Relaxed structures: MgGeP2

In MgGeP2, every Mg atom was replaced by Ca, Sr or Ba. Each began in the structure of MgGeP2, and the atoms and the lattice relaxed within its symmetry.

CaGeP2 (I-42d), unstable to distortion according to a learned potential, relaxed in r2SCAN (VASP):
{"group": "I-42d", "cell": {"a": 6.682, "c": 8.26}, "sites": [["Ca", "4a", 0, 0, 0], ["Ge", "4b", 0, 0, 0.5], ["P", "8d", 0.1814, 0.75, 0.625]]}

BaGeP2 (I-42d), relaxed in LDA (SIESTA):
{"group": "I-42d", "cell": {"a": 7.199, "c": 7.656}, "sites": [["Ba", "4a", 0, 0, 0], ["Ge", "4b", 0, 0, 0.5], ["P", "8d", 0.1595, 0.75, 0.625]]}
